Relaxed structures from a DFT study of B on O's site in GeO2 (P42/mnm)

They can include metastable forms and reference structures, such as a clean host or a free molecule. Learned potentials proposed many of the starting structures, and made any amorphous part.

A periodic cell (BGe32O63, charge +4, net moment 1 μB), relaxed in HSE06:
96
Lattice="0 8.8233 -5.7402 8.8233 0 -5.7402 -8.8233 0 -5.7402" pbc="T T T"
O 1.288 5.8 -14.364
O 2.974 7.499 -14.392
O -1.349 7.462 -14.34
O 0.817 3.568 -12.899
O -0.866 5.253 -12.898
Ge -2.191 6.586 -12.882
Ge 2.164 6.634 -12.902
O 5.254 7.947 -12.9
O -3.604 7.98 -12.866
O 0.822 7.979 -12.889
B -6.654 8.802 -12.147
O -1.371 3.034 -11.458
Ge -4.373 4.369 -11.474
Ge -0.031 4.407 -11.452
Ge 4.402 4.442 -11.467
O -3.058 5.756 -11.457
O 1.322 5.758 -11.473
O 5.748 5.763 -11.468
O -1.363 7.474 -11.452
O 3.041 7.459 -11.478
O -5.93 7.702 -11.451
Ge 4.388 8.802 -11.465
O 0.834 3.471 -10.056
O -5.217 5.277 -10.057
Ge 2.187 6.608 -10.061
O -0.92 0.877 -9.963
Ge -2.297 2.228 -10.015
Ge 2.25 2.21 -9.991
O -3.568 3.566 -10.018
O 5.245 3.552 -10.039
O -0.857 5.229 -10.018
O 3.529 5.24 -10.037
Ge -6.538 6.454 -9.996
Ge -2.159 6.591 -10.018
Ge 6.578 6.573 -10.009
O -3.545 7.928 -9.987
O 5.269 7.945 -10.037
O 0.86 7.989 -10.004
Ge 4.415 0.009 -8.565
O 1.359 1.297 -8.622
O 5.77 1.348 -8.582
O -1.394 3.039 -8.588
O -5.732 3.08 -8.637
O 3.052 3.058 -8.578
O 7.465 3.055 -8.58
Ge -0.027 4.346 -8.595
Ge -4.374 4.431 -8.575
Ge 4.415 4.397 -8.614
Ge 8.764 4.414 -8.617
O 1.31 5.719 -8.632
O -3.044 5.756 -8.598
O 5.736 5.766 -8.573
O 3.068 7.39 -8.591
O -1.291 7.46 -8.556
Ge 4.408 8.743 -8.624
Ge -0.083 0.055 -8.505
O -3.156 1.35 -8.546
O 3.542 0.836 -7.154
Ge -2.231 2.228 -7.154
Ge -6.638 2.412 -7.249
O 0.856 3.547 -7.157
O 5.258 3.554 -7.171
O -0.85 5.249 -7.155
O -5.303 5.265 -7.184
Ge 2.197 6.409 -7.239
Ge -2.219 6.587 -7.171
O -5.553 0.708 -7.074
O -0.895 0.871 -7.119
Ge 2.204 2.186 -7.149
Ge 6.578 2.222 -7.15
O -3.584 3.562 -7.143
O 3.566 5.248 -7.135
O 1.094 8.078 -7.121
Ge -0.007 0.002 -5.698
Ge 8.547 0.029 -5.664
O -7.39 1.046 -5.703
O 5.75 1.329 -5.715
O -3.073 1.385 -5.722
O 1.336 1.35 -5.725
O -5.808 3.018 -5.746
O 3.071 3.048 -5.723
O -1.375 3.055 -5.717
Ge -0.047 4.368 -5.725
O 1.342 5.827 -5.707
O -1.349 7.421 -5.713
Ge -4.222 0.022 -5.637
O 3.528 0.809 -4.265
O -5.207 0.876 -4.281
O -0.878 0.865 -4.288
Ge -2.212 2.235 -4.266
Ge 2.2 2.196 -4.318
O 0.857 3.583 -4.294
O -0.888 5.257 -4.301
Ge -0.018 0.051 -2.887
O 1.324 1.415 -2.845
O -0.853 0.841 -1.411

A periodic cell (BGe32O63, charge +3), relaxed in HSE06:
96
Lattice="0 8.8233 -5.7402 8.8233 0 -5.7402 -8.8233 0 -5.7402" pbc="T T T"
O 0.901 8.022 -15.828
O 1.323 5.758 -14.351
O -1.341 7.497 -14.389
O 3.035 7.467 -14.35
Ge 4.373 8.814 -14.323
O 0.606 3.424 -13.021
O -0.869 5.299 -12.924
Ge -2.191 6.636 -12.911
Ge 2.186 6.605 -12.917
O -3.525 7.929 -12.921
O 5.224 7.944 -12.908
O 0.846 7.975 -12.929
O -1.421 3.127 -11.47
Ge -0.064 4.44 -11.473
Ge 4.465 4.455 -11.451
O 1.346 5.688 -11.505
O -3.066 5.759 -11.463
O 5.759 5.766 -11.472
O 3.031 7.45 -11.48
O -5.751 7.468 -11.475
O -1.358 7.46 -11.472
O 7.391 7.481 -11.518
Ge -4.345 8.746 -11.452
Ge 4.365 8.819 -11.479
Ge -4.433 4.437 -11.442
O 3.106 3.087 -11.35
O -0.763 0.894 -10.114
O 0.848 3.482 -10.088
Ge -2.224 6.599 -10.052
O 0.851 7.92 -10.087
O 5.25 7.952 -10.07
Ge -2.223 2.217 -10.049
O -3.597 3.537 -10.024
O 5.258 3.566 -10.013
O -5.293 5.247 -10.011
O -0.845 5.272 -10.026
O 3.566 5.278 -10.026
Ge -6.606 6.596 -10.049
Ge 2.206 6.582 -10.05
Ge 6.585 6.622 -10.027
O -3.568 7.963 -10.005
Ge 2.324 2.337 -9.861
Ge 8.739 4.488 -8.67
Ge -0.026 8.68 -8.715
Ge 0.016 0.024 -8.621
O -3.036 1.319 -8.627
O 5.765 1.328 -8.569
O 1.38 1.384 -8.595
O -1.361 3.054 -8.617
O 7.407 3.073 -8.626
Ge -4.421 4.397 -8.588
Ge -0.015 4.395 -8.602
Ge 4.432 4.474 -8.587
O -3.073 5.742 -8.62
O 1.344 5.749 -8.61
O 5.775 5.774 -8.6
O -1.389 7.481 -8.579
O 3.04 7.476 -8.605
Ge 4.454 8.771 -8.637
O -5.79 3.003 -8.538
O 3.089 3.124 -8.492
B -8.194 1.984 -7.43
O -5.149 0.766 -7.158
O -0.85 0.861 -7.196
O 3.536 0.866 -7.153
Ge -2.204 2.192 -7.173
Ge 6.496 2.314 -7.167
O -3.591 3.522 -7.155
O 0.84 3.555 -7.172
O -5.274 5.24 -7.159
O -0.878 5.268 -7.18
Ge -2.273 6.572 -7.195
Ge 2.228 6.594 -7.171
O 0.837 8.012 -7.173
Ge 2.182 2.208 -7.098
O 5.227 3.6 -7.148
O 3.565 5.293 -7.15
Ge -6.24 2.118 -6.997
Ge -0.022 0.001 -5.769
O 5.794 1.325 -5.758
Ge -0.021 4.407 -5.76
O -3.076 1.333 -5.733
O 1.325 1.356 -5.703
O -1.368 3.049 -5.736
O 3.039 3.073 -5.699
O 1.329 5.788 -5.746
Ge -0.11 8.635 -5.718
O -0.929 0.778 -4.325
O 3.521 0.848 -4.271
O -5.324 0.869 -4.321
Ge -2.229 2.186 -4.305
Ge 2.176 2.242 -4.286
O 0.829 3.6 -4.307
O -0.891 5.306 -4.348
O 1.063 1.416 -2.964
O -0.538 1.137 -1.348

A periodic cell (BGe32O63, charge +2, net moment 1 μB), relaxed in HSE06:
96
Lattice="0 8.8233 -5.7402 8.8233 0 -5.7402 -8.8233 0 -5.7402" pbc="T T T"
O 0.892 8.006 -15.805
O -1.353 7.489 -14.382
O 1.324 5.758 -14.349
O 3.039 7.462 -14.343
Ge 4.4 8.806 -14.32
O 0.602 3.446 -13.021
O -0.875 5.304 -12.922
Ge -2.211 6.622 -12.914
Ge 2.191 6.606 -12.914
O -3.53 7.93 -12.914
O 5.234 7.941 -12.899
O 0.831 7.95 -12.912
O -1.432 3.135 -11.471
Ge -4.44 4.43 -11.455
Ge -0.073 4.458 -11.461
Ge 4.461 4.452 -11.462
O -3.079 5.746 -11.475
O 1.346 5.702 -11.504
O 5.762 5.769 -11.472
O -5.744 7.458 -11.471
O -1.364 7.456 -11.478
O 3.034 7.458 -11.476
O 7.405 7.491 -11.508
O 3.157 3.14 -11.388
Ge -4.334 8.745 -11.43
O -0.781 0.888 -10.092
O 0.793 3.569 -10.067
Ge -2.223 6.599 -10.054
O 0.851 7.927 -10.079
O 5.25 7.957 -10.063
Ge -2.222 2.216 -10.044
Ge 2.179 2.186 -9.976
O -3.594 3.538 -10.034
O 5.273 3.568 -10.018
O -5.292 5.247 -10.02
O -0.873 5.306 -10.023
O 3.568 5.293 -10.032
Ge -6.605 6.598 -10.043
Ge 2.209 6.586 -10.048
Ge 6.574 6.614 -10.021
O -3.531 7.929 -10.003
Ge 8.739 4.492 -8.666
Ge -0.02 8.695 -8.702
Ge 0.003 0.012 -8.596
O -3.045 1.323 -8.622
O 5.806 1.315 -8.555
O -5.773 3.012 -8.557
O -1.365 3.056 -8.612
O 3.029 3.059 -8.586
O 7.411 3.083 -8.627
Ge -4.415 4.401 -8.596
Ge -0.017 4.411 -8.606
Ge 4.376 4.415 -8.613
O -3.066 5.746 -8.614
O 1.337 5.778 -8.604
O 5.755 5.759 -8.6
O -1.376 7.492 -8.563
O 3.044 7.483 -8.601
Ge 4.449 8.778 -8.626
O 1.333 1.332 -8.525
B -8.146 2.004 -7.44
O -0.876 0.845 -7.179
O 3.554 0.862 -7.152
Ge -2.203 2.197 -7.17
Ge 6.507 2.32 -7.166
O -3.564 3.54 -7.17
O 0.84 3.568 -7.175
O 5.199 3.573 -7.165
O -5.26 5.264 -7.174
O -0.877 5.275 -7.177
O 3.54 5.264 -7.168
Ge -2.259 6.58 -7.188
Ge 2.228 6.599 -7.168
O 0.856 8.026 -7.162
O -5.151 0.768 -7.139
Ge 2.184 2.206 -7.137
Ge -6.22 2.148 -6.98
Ge -0.024 0 -5.761
O 5.804 1.323 -5.756
Ge -0.016 4.409 -5.76
Ge 4.37 0 -5.734
O -3.066 1.337 -5.733
O 1.327 1.359 -5.709
O -1.36 3.051 -5.733
O 3.037 3.069 -5.716
O 1.327 5.793 -5.744
Ge -0.089 8.657 -5.7
O -5.216 0.817 -4.287
O -0.933 0.775 -4.322
O 3.525 0.852 -4.271
Ge -2.228 2.189 -4.303
Ge 2.178 2.243 -4.295
O 0.835 3.61 -4.31
O -0.89 5.308 -4.345
O 1.058 1.43 -2.994
O -0.499 1.155 -1.337

A periodic cell (BGe32O63, charge +1), relaxed in HSE06:
96
Lattice="0 8.8233 -5.7402 8.8233 0 -5.7402 -8.8233 0 -5.7402" pbc="T T T"
O 0.873 7.963 -15.759
O -1.367 7.476 -14.364
O 1.325 5.751 -14.34
O 3.045 7.453 -14.334
Ge -0.026 8.81 -14.303
Ge 4.414 8.801 -14.314
O 0.593 3.469 -13.03
O -0.89 5.302 -12.918
Ge -2.236 6.604 -12.915
Ge 2.194 6.603 -12.911
O -3.534 7.931 -12.905
O 0.818 7.931 -12.889
O 5.247 7.949 -12.888
O -1.43 3.129 -11.473
Ge -4.446 4.431 -11.466
Ge 4.453 4.443 -11.469
Ge -0.078 4.467 -11.455
O -3.093 5.741 -11.479
O 1.342 5.713 -11.504
O 5.766 5.781 -11.472
O -1.365 7.449 -11.48
O -5.743 7.452 -11.463
O 3.039 7.455 -11.472
O 7.444 7.516 -11.5
Ge -0.031 8.821 -11.487
O 3.192 3.155 -11.42
Ge -4.334 8.749 -11.415
Ge 8.8 8.714 -11.413
Ge 1.993 1.985 -10.091
O 0.761 3.612 -10.062
Ge -2.221 6.603 -10.054
O 0.857 7.936 -10.071
O 5.26 7.971 -10.059
O -0.823 0.868 -10.05
Ge -2.222 2.211 -10.037
O -3.577 3.554 -10.045
O 5.282 3.576 -10.02
O -5.287 5.253 -10.026
O -0.894 5.325 -10.02
O 3.559 5.293 -10.039
Ge -6.607 6.597 -10.033
Ge 2.211 6.586 -10.045
Ge 6.576 6.616 -10.021
O -3.505 7.915 -9.999
Ge 8.737 4.494 -8.663
Ge -0.004 8.712 -8.681
O -3.061 1.333 -8.615
O -5.742 3.025 -8.597
O 2.988 3.008 -8.638
O -1.364 3.053 -8.608
O 7.408 3.089 -8.63
Ge -4.394 4.419 -8.604
Ge -0.014 4.417 -8.61
Ge 4.312 4.359 -8.635
O -3.056 5.764 -8.602
O 1.33 5.796 -8.602
O 5.734 5.756 -8.607
O 3.055 7.482 -8.602
Ge 4.447 8.779 -8.616
O 1.285 1.291 -8.475
O -1.36 7.507 -8.547
B -8.08 2.023 -7.462
O -0.906 0.831 -7.157
O 3.559 0.852 -7.151
Ge -2.206 2.205 -7.167
Ge 2.187 2.209 -7.177
Ge 6.505 2.336 -7.167
O -3.536 3.561 -7.184
O 0.838 3.577 -7.178
O 5.185 3.569 -7.177
O -5.25 5.275 -7.185
O -0.872 5.281 -7.175
O 3.52 5.251 -7.179
Ge -2.231 6.605 -7.17
Ge 2.227 6.608 -7.166
O 0.893 8.032 -7.155
O -5.154 0.762 -7.134
Ge -6.187 2.188 -7.001
O 5.806 1.332 -5.756
Ge -0.009 4.413 -5.762
Ge 4.371 0.005 -5.73
O -3.07 1.349 -5.73
O 1.327 1.366 -5.722
O -1.357 3.054 -5.729
O 3.045 3.068 -5.731
O 1.331 5.793 -5.74
O -5.17 0.781 -4.267
O -0.943 0.772 -4.319
O 3.526 0.847 -4.275
Ge -2.231 2.191 -4.299
Ge 2.181 2.246 -4.318
O 0.839 3.622 -4.317
O -0.887 5.312 -4.345
O 1.053 1.451 -3.042
O -2.995 1.309 -2.803
O -0.429 1.166 -1.33

A periodic cell (BGe32O63, charge -1), relaxed in HSE06:
96
Lattice="0 8.8233 -5.7402 8.8233 0 -5.7402 -8.8233 0 -5.7402" pbc="T T T"
O 0.807 7.883 -15.717
Ge -0.006 4.424 -14.349
O -1.364 7.461 -14.335
O 3.062 7.478 -14.35
Ge -4.4 8.818 -14.35
O 0.836 3.615 -12.923
O -0.875 5.278 -12.911
Ge -2.209 6.616 -12.912
Ge 2.213 6.62 -12.917
O -3.547 7.948 -12.911
O 0.844 7.952 -12.901
O 5.271 7.969 -12.917
O -1.325 3.029 -11.481
Ge -0.004 4.44 -11.481
O -3.067 5.756 -11.481
O 1.363 5.772 -11.481
O -5.798 7.501 -11.482
O -1.357 7.468 -11.481
O 3.067 7.479 -11.481
Ge -4.385 8.821 -11.481
Ge -0.008 8.817 -11.481
O -3.555 3.557 -10.05
O -5.267 5.27 -10.051
O -0.876 5.278 -10.051
Ge -2.209 6.616 -10.051
O -3.548 7.948 -10.051
O 0.844 7.952 -10.062
O -0.94 0.809 -9.977
Ge -2.201 2.192 -10.037
Ge 2.23 2.235 -10.026
O 0.837 3.616 -10.039
O 5.299 3.584 -10.031
O 3.583 5.301 -10.031
Ge -6.633 6.623 -10.037
Ge 2.213 6.62 -10.046
Ge 6.614 6.615 -10.027
O 5.272 7.969 -10.046
Ge 0.007 0.008 -8.594
O -3.078 1.369 -8.6
O 5.745 1.369 -8.623
O -5.762 3.063 -8.621
O -1.347 3.064 -8.609
O 3.061 3.064 -8.602
Ge -4.407 4.417 -8.613
Ge -0.006 4.425 -8.613
Ge 4.416 4.417 -8.61
O -7.455 5.745 -8.599
O 1.369 5.745 -8.623
O -3.064 5.759 -8.618
O 5.759 5.76 -8.604
O -1.365 7.462 -8.628
O 3.062 7.479 -8.613
Ge -4.401 8.819 -8.614
O 1.345 1.346 -8.527
O -5.207 0.839 -7.184
O -0.871 0.846 -7.161
O 3.57 0.856 -7.174
Ge -6.591 2.231 -7.197
Ge -2.205 2.214 -7.176
Ge 2.193 2.195 -7.164
Ge 6.622 2.191 -7.185
O -3.525 3.584 -7.191
O 0.854 3.572 -7.173
O 5.268 3.557 -7.172
O -5.24 5.301 -7.191
O -0.855 5.274 -7.176
O 3.556 5.27 -7.172
Ge -2.21 6.615 -7.195
Ge 2.19 6.623 -7.186
O 0.806 7.883 -7.246
Ge 4.413 0.006 -5.741
B -7.51 1.312 -5.741
O 1.346 1.347 -5.741
O -3.052 1.363 -5.741
O 5.761 1.353 -5.741
O -1.346 3.069 -5.741
O 3.055 3.057 -5.741
O -5.667 3.159 -5.741
Ge -4.393 4.432 -5.741
Ge 0.005 4.414 -5.741
Ge 4.411 4.412 -5.741
O -3.051 5.773 -5.741
O 1.353 5.761 -5.741
O -1.367 7.458 -5.741
Ge -0.059 8.764 -5.741
O -5.209 0.839 -4.3
O -0.871 0.846 -4.321
O 3.571 0.856 -4.309
Ge -2.205 2.214 -4.306
Ge 2.194 2.195 -4.319
O 0.854 3.571 -4.309
O -0.855 5.274 -4.306
O 1.346 1.345 -2.955
Ge 0.007 0.008 -2.888
O -1.347 3.064 -2.873
O -0.939 0.81 -1.505

A periodic cell (BGe32O63, net moment 1 μB), relaxed in HSE06:
96
Lattice="0 8.8233 -5.7402 8.8233 0 -5.7402 -8.8233 0 -5.7402" pbc="T T T"
O 0.836 7.859 -15.63
O 3.058 7.443 -14.32
O -1.39 7.471 -14.325
Ge -0.044 8.8 -14.273
Ge 4.413 8.795 -14.313
O 0.583 3.471 -13.061
O -0.891 5.304 -12.912
Ge -2.25 6.599 -12.913
Ge 2.196 6.6 -12.904
O -3.561 7.925 -12.898
O 0.813 7.923 -12.866
O 5.249 7.955 -12.888
O -1.408 3.099 -11.469
Ge -0.082 4.451 -11.463
Ge 4.455 4.454 -11.471
O -3.091 5.733 -11.473
O 1.349 5.692 -11.503
O 5.771 5.78 -11.468
O -1.387 7.448 -11.473
O -5.784 7.47 -11.457
O 3.04 7.459 -11.471
O 7.476 7.531 -11.483
Ge -0.029 8.82 -11.475
O 3.163 3.159 -11.434
Ge -4.358 8.744 -11.417
Ge 0.233 0.063 -11.328
Ge 2.038 2.028 -10.058
O 0.752 3.578 -10.067
Ge 2.209 6.582 -10.051
O 0.84 7.921 -10.08
O 5.257 7.98 -10.055
Ge -2.21 2.18 -10.022
O -3.575 3.542 -10.042
O 5.258 3.561 -10.033
O -5.28 5.253 -10.028
O -0.889 5.31 -10.027
O 3.565 5.29 -10.043
Ge -6.622 6.587 -10.017
Ge -2.228 6.596 -10.04
Ge 6.617 6.667 -10.048
O -3.533 7.908 -10.004
O -0.895 0.855 -9.926
O 7.374 3.145 -8.666
Ge 8.724 4.507 -8.675
Ge -0.025 8.708 -8.679
O -3.099 1.348 -8.585
O -5.747 3.03 -8.586
O 2.995 3.021 -8.629
O -1.387 3.073 -8.591
Ge -4.391 4.417 -8.601
Ge -0.02 4.408 -8.613
Ge 4.347 4.381 -8.626
O -7.471 5.707 -8.576
O 1.355 5.743 -8.627
O -3.048 5.761 -8.585
O 5.744 5.755 -8.621
O -1.385 7.5 -8.575
O 3.073 7.463 -8.622
Ge 4.433 8.781 -8.616
O 1.299 1.286 -8.476
O 0.89 7.967 -7.274
O 3.562 0.857 -7.152
Ge -2.216 2.205 -7.159
Ge 2.186 2.203 -7.172
Ge 6.555 2.294 -7.183
O -3.547 3.56 -7.172
O 0.836 3.564 -7.181
O 5.208 3.554 -7.175
O -5.244 5.281 -7.179
O -0.856 5.284 -7.18
O 3.533 5.261 -7.175
Ge 2.198 6.617 -7.185
O -5.187 0.759 -7.13
O -0.905 0.837 -7.131
Ge -2.192 6.637 -7.137
Ge -6.249 2.169 -6.996
O 5.805 1.331 -5.757
Ge -0.004 4.422 -5.766
Ge 4.389 0.012 -5.731
O -3.085 1.345 -5.731
O 1.335 1.363 -5.725
O -1.365 3.064 -5.733
O 3.046 3.072 -5.737
Ge 4.387 4.417 -5.73
O 1.341 5.781 -5.745
O -0.872 5.327 -4.351
O -5.19 0.785 -4.264
O -0.943 0.781 -4.328
O 3.531 0.856 -4.28
Ge -2.237 2.198 -4.309
Ge 2.192 2.254 -4.319
O 0.839 3.624 -4.326
O 1.09 1.443 -3.086
O -3.018 1.32 -2.826
B 0.675 2.027 -1.803
O -0.549 1.217 -1.553

A periodic cell (BGe32O63, charge -2, net moment 1 μB), relaxed in HSE06:
96
Lattice="0 8.8233 -5.7402 8.8233 0 -5.7402 -8.8233 0 -5.7402" pbc="T T T"
O 0.786 7.853 -15.697
Ge -0.006 4.437 -14.349
O -1.37 7.455 -14.328
O 3.067 7.482 -14.347
Ge -4.389 8.82 -14.347
O 0.845 3.657 -12.947
O -0.883 5.281 -12.906
Ge -2.215 6.609 -12.91
Ge 2.212 6.62 -12.917
O -3.543 7.939 -12.905
O 0.841 7.949 -12.898
O 5.274 7.971 -12.917
O -1.345 3.043 -11.482
Ge 0.008 4.414 -11.48
O -3.075 5.749 -11.481
O 1.365 5.778 -11.481
O -5.782 7.48 -11.481
O -1.36 7.465 -11.481
O 3.069 7.483 -11.481
Ge -0.01 8.815 -11.481
Ge 2.207 2.198 -10.062
O -0.885 5.282 -10.058
Ge -2.216 6.609 -10.053
O -3.545 7.941 -10.057
O 0.841 7.95 -10.065
O -0.97 0.79 -9.957
Ge -2.19 2.188 -10.036
O -3.558 3.553 -10.048
O 5.307 3.589 -10.031
O 0.842 3.652 -10.017
O -5.271 5.266 -10.048
O 3.589 5.309 -10.032
Ge -6.637 6.635 -10.037
Ge 2.212 6.62 -10.045
Ge 6.623 6.626 -10.037
O 5.273 7.971 -10.046
Ge 0.003 0.004 -8.599
O -3.075 1.377 -8.601
O 5.75 1.377 -8.62
O -5.77 3.054 -8.609
O -1.345 3.069 -8.606
O 3.052 3.054 -8.614
Ge -4.418 4.406 -8.61
Ge -0.005 4.435 -8.616
Ge 4.405 4.407 -8.613
O 1.376 5.749 -8.621
O -7.447 5.751 -8.602
O -3.066 5.759 -8.611
O 5.758 5.758 -8.612
O -1.37 7.455 -8.635
O 3.068 7.48 -8.616
Ge -4.388 8.818 -8.614
O 1.337 1.334 -8.516
O 0.788 7.854 -7.265
O -5.171 0.844 -7.206
O -0.874 0.843 -7.157
O 3.575 0.856 -7.17
Ge -6.626 2.208 -7.16
Ge -2.205 2.214 -7.177
Ge 2.195 2.196 -7.172
Ge 6.633 2.188 -7.186
O -3.516 3.59 -7.191
O 0.854 3.574 -7.171
O 5.265 3.553 -7.175
O -5.235 5.309 -7.191
O -0.853 5.275 -7.177
O 3.553 5.267 -7.174
Ge -2.199 6.625 -7.186
Ge 2.187 6.635 -7.187
Ge -4.411 0.01 -5.743
Ge 4.417 0.011 -5.74
B -7.512 1.312 -5.741
O 1.346 1.347 -5.741
O -3.047 1.366 -5.741
O 5.758 1.358 -5.741
O -1.342 3.07 -5.741
O 3.055 3.057 -5.741
O -5.656 3.169 -5.741
Ge -4.393 4.431 -5.741
Ge 0.01 4.418 -5.742
Ge 4.407 4.408 -5.741
O -3.05 5.774 -5.741
O 1.357 5.759 -5.742
O -1.355 7.47 -5.741
Ge -0.019 8.806 -5.741
O -5.167 0.847 -4.276
O -0.875 0.842 -4.325
O 3.573 0.856 -4.311
Ge -2.205 2.214 -4.305
Ge 2.195 2.196 -4.31
O 0.854 3.575 -4.312
O -0.854 5.276 -4.306
O 1.334 1.338 -2.966
Ge 0.004 0.004 -2.883
O -1.343 3.068 -2.876
O -0.971 0.788 -1.525

A periodic cell (BGe32O63, charge +5), relaxed in DD-RSH-CAM:
96
Lattice="0 8.8233 -5.7402 8.8233 0 -5.7402 -8.8233 0 -5.7402" pbc="T T T"
O 1.304 5.791 -14.369
O 2.961 7.481 -14.404
O -1.321 7.481 -14.322
O 0.818 3.544 -12.905
O -0.851 5.24 -12.898
Ge -2.168 6.571 -12.877
Ge 2.16 6.64 -12.91
O -3.635 8.017 -12.872
O 0.799 8.002 -12.889
O 5.276 7.956 -12.905
B -6.721 8.749 -12.111
O -1.357 3.002 -11.453
O 2.946 2.963 -11.476
Ge -0.014 4.398 -11.453
Ge 4.438 4.491 -11.463
O -3.052 5.761 -11.467
O 1.331 5.761 -11.484
O 5.795 5.792 -11.472
O -1.365 7.474 -11.453
O 3.04 7.458 -11.492
O -5.945 7.659 -11.471
Ge 4.396 8.795 -11.479
O -5.174 5.258 -10.059
Ge 2.193 6.604 -10.07
O 5.299 7.942 -10.056
Ge -2.312 2.247 -10.007
Ge 2.227 2.192 -9.968
O 0.819 3.459 -10.049
O -3.556 3.574 -10.028
O 5.231 3.572 -10.045
O -0.851 5.222 -10.024
O 3.541 5.25 -10.049
Ge -6.492 6.392 -9.999
Ge -2.161 6.596 -10.027
Ge 6.614 6.584 -10.001
O -3.561 7.94 -9.998
O 0.866 7.986 -10.014
O -0.872 0.786 -9.931
O -5.705 3.09 -8.664
Ge 4.428 8.712 -8.654
Ge 4.426 0.012 -8.573
O 1.331 1.288 -8.589
O -3.144 1.352 -8.554
O 5.758 1.369 -8.592
O -1.393 3.018 -8.587
O 3.038 3.05 -8.575
O 7.443 3.077 -8.595
Ge -0.023 4.35 -8.597
Ge -4.347 4.441 -8.576
Ge 4.406 4.405 -8.622
Ge 8.768 4.403 -8.619
O 1.328 5.713 -8.642
O -3.027 5.764 -8.598
O 5.757 5.786 -8.572
O 3.07 7.394 -8.606
O -1.288 7.466 -8.567
Ge -0.151 0.138 -8.393
Ge -6.589 2.434 -7.293
O 3.557 0.832 -7.157
Ge 6.558 2.258 -7.169
O 0.846 3.545 -7.153
O 5.252 3.564 -7.178
O -5.285 5.256 -7.179
O -0.837 5.253 -7.158
Ge 2.199 6.412 -7.246
Ge -2.185 6.598 -7.181
O 1.069 8.063 -7.155
Ge -2.263 2.249 -7.14
Ge 2.208 2.188 -7.143
O -3.596 3.571 -7.135
O 3.573 5.244 -7.147
O -5.659 0.723 -7
O -0.934 0.909 -7.042
Ge 8.441 0.146 -5.753
Ge -0.004 0.002 -5.673
O 1.352 1.348 -5.722
O 5.795 1.315 -5.715
O -3.104 1.406 -5.714
O 3.077 3.047 -5.726
O -1.401 3.076 -5.709
Ge -0.05 4.363 -5.726
Ge 4.457 4.372 -5.746
O 1.36 5.822 -5.7
O -1.263 7.449 -5.707
Ge -4.265 0.041 -5.642
O -7.508 0.792 -5.52
O 3.556 0.803 -4.272
O -5.24 0.858 -4.268
O -0.868 0.866 -4.285
Ge -2.22 2.236 -4.27
Ge 2.21 2.194 -4.33
O 0.852 3.584 -4.3
O -0.866 5.276 -4.298
Ge 0.013 0.046 -2.907
O 1.346 1.424 -2.861
O -0.863 0.897 -1.492

A periodic cell (BGe32O63, charge +4, net moment 1 μB), relaxed in DD-RSH-CAM:
96
Lattice="0 8.8233 -5.7402 8.8233 0 -5.7402 -8.8233 0 -5.7402" pbc="T T T"
O 1.301 5.792 -14.36
O 2.978 7.485 -14.389
O -1.36 7.463 -14.336
O 0.814 3.567 -12.897
O -0.86 5.252 -12.9
Ge -2.188 6.585 -12.881
Ge 2.166 6.633 -12.901
O -3.612 7.989 -12.868
O 0.819 7.982 -12.889
O 5.251 7.952 -12.901
B -6.656 8.803 -12.146
O -1.376 3.033 -11.459
Ge -0.031 4.407 -11.452
Ge 4.406 4.445 -11.466
O -3.055 5.757 -11.459
O 1.326 5.76 -11.473
O 5.755 5.763 -11.469
O 7.463 7.428 -11.454
O -1.364 7.468 -11.451
O 3.037 7.458 -11.479
O -5.934 7.707 -11.454
Ge 4.388 8.803 -11.467
O 0.829 3.477 -10.057
O -5.207 5.269 -10.057
Ge 2.189 6.606 -10.062
O -0.922 0.875 -9.959
Ge -2.298 2.23 -10.014
Ge 2.248 2.209 -9.988
O -3.571 3.567 -10.019
O 5.242 3.554 -10.038
O -0.853 5.228 -10.018
O 3.536 5.237 -10.039
Ge -6.529 6.442 -9.995
Ge -2.16 6.593 -10.02
Ge 6.579 6.573 -10.01
O -3.547 7.936 -9.987
O 5.266 7.945 -10.04
O 0.856 7.99 -10.005
Ge 4.417 0.01 -8.565
O 1.355 1.306 -8.619
O 5.773 1.353 -8.581
O -1.399 3.04 -8.587
O -5.736 3.081 -8.638
O 3.049 3.055 -8.576
O 7.459 3.056 -8.582
Ge -0.027 4.348 -8.594
Ge -4.371 4.429 -8.574
Ge 4.415 4.396 -8.615
Ge 8.766 4.412 -8.616
O 1.317 5.72 -8.633
O -3.04 5.759 -8.598
O 5.743 5.766 -8.573
O 3.068 7.387 -8.597
O -1.297 7.457 -8.557
Ge 4.409 8.741 -8.629
Ge -0.094 0.064 -8.493
O -3.152 1.353 -8.546
Ge -6.639 2.41 -7.252
O 3.544 0.833 -7.155
Ge -2.235 2.229 -7.155
Ge 6.576 2.226 -7.151
O 0.848 3.548 -7.157
O 5.255 3.556 -7.171
O -0.845 5.249 -7.153
O -5.292 5.259 -7.18
Ge 2.202 6.413 -7.242
Ge -2.219 6.589 -7.17
O -5.561 0.706 -7.07
O -0.897 0.874 -7.111
Ge 2.202 2.186 -7.15
O -3.587 3.564 -7.142
O 3.571 5.245 -7.139
O 1.103 8.08 -7.125
Ge -0.005 0 -5.698
Ge 8.54 0.035 -5.662
O -7.395 1.036 -5.7
O 5.753 1.335 -5.717
O -3.072 1.388 -5.72
O 1.343 1.351 -5.724
O -5.82 3.009 -5.746
O 3.067 3.047 -5.725
O -1.384 3.055 -5.715
Ge -0.051 4.364 -5.726
Ge 4.451 4.368 -5.736
O 1.363 5.822 -5.709
Ge -4.229 0.025 -5.637
O 3.534 0.809 -4.267
O -5.207 0.872 -4.275
O -0.872 0.862 -4.289
Ge -2.212 2.234 -4.265
Ge 2.2 2.197 -4.318
O 0.847 3.584 -4.296
O -0.879 5.261 -4.3
Ge -0.016 0.05 -2.889
O 1.327 1.418 -2.851
O -0.847 0.837 -1.414
